Relaxed structures: MoSSe

In MoSSe, every Mo atom was replaced by Ti, V or Re. Each began in the structure of MoSSe, and the atoms and the lattice relaxed within its symmetry.

TiSSe (P-3m1), relaxed in PBE+D3(BJ) (GPAW):
{"group": "P-3m1", "cell": {"a": 3.381, "c": 11.951}, "sites": [["S", "2d", "1/3", "2/3", 0.3821], ["Se", "2d", "1/3", "2/3", 0.1226], ["Ti", "2d", "1/3", "2/3", 0.7364]]}

TiSSe (P-3m1), held on the lattice of MoSSe, relaxed in PBE+D3(BJ) (GPAW):
{"group": "P-3m1", "cell": {"a": 3.211, "c": 12.407}, "sites": [["S", "2d", "1/3", "2/3", 0.3843], ["Se", "2d", "1/3", "2/3", 0.1244], ["Ti", "2d", "1/3", "2/3", 0.7346]]}
